Tetragonal BaMgPd2Zn from first principles

This crystal was derived from SrMgPd2Zn (I-4m2) by replacing Sr by Ba.

Structure relaxed by r2SCAN in a DFT program. Relaxed separately: PBEsol.

Computing times, on virtual CPUs of a shared AMD EPYC server
Method | k-points | One run
r2SCAN | 9×9×9 | 78 s on 1 CPU
PBEsol | 9×9×9 | 55 s on 1 CPU
r2SCAN+SOC | 9×9×9 | 1.9 min on 2 CPUs
HSE06 | 7×7×7 | 1.7 min on 4 CPUs
One run is the wall time to compute the 5-atom cell from scratch, at fixed geometry with those k-points, plus any analysis of its bands, orbitals and charges, which differs between methods.

The plasma energy is the unscreened one, from the bands' slopes on the Fermi surface, which was sampled on a fine grid of its own, and not on the k-mesh. It is not the plasmon's energy, which is shifted by transitions between bands. Among metals that have been measured, Drude fits to optical data mostly come within 10% of such values for simple and noble metals. They are up to about 40% lower for transition metals and their compounds, and lower still for strongly correlated ones. The mean over directions is a root mean square, and can be far from the value in any one direction: here the values in the basal plane and along c differ by a factor of up to 1.5. The resistivity is only the part that phonons cause in a perfect, ordered crystal, by the Boltzmann equation with harmonic phonons and no thermal expansion. In tests, half of 74 compounds measured 1.1 to 2 times r2SCAN's value, or 1.2 to 2.1 times PBEsol's, in part from their defects. A quarter measured more, carbides often several times as much, and a few about a third less than was computed. The mean over directions is the inverse of the mean conductivity, and is near a polycrystal's value.

Tetragonal, I-4m2 (No. 119), with a = 4.349 Å, c = 11.636 Å
Mg 2c (0, 1/2, 1/4)
Zn 2d (1/2, 0, 1/4)
Ba 2a (0, 0, 0)
Pd 4e (0, 0, 0.3793)

Property | Method and value
Formation energy (eV/atom) | r2SCAN gives −0.550, PBEsol gives −0.502
Volume per atom (Å³) | r2SCAN gives 22.01, PBEsol gives 21.32
Resistivity from phonons at 300 K (mean over directions), in μΩ cm | r2SCAN gives 14.2, PBEsol gives 14.6
Drude plasma energy (mean over directions), in eV | r2SCAN gives 4.01, PBEsol gives 4.08

It has no band gap in r2SCAN. It has none in HSE06 either.

At 0 K, r2SCAN finds no imaginary vibration in a supercell of 135 atoms.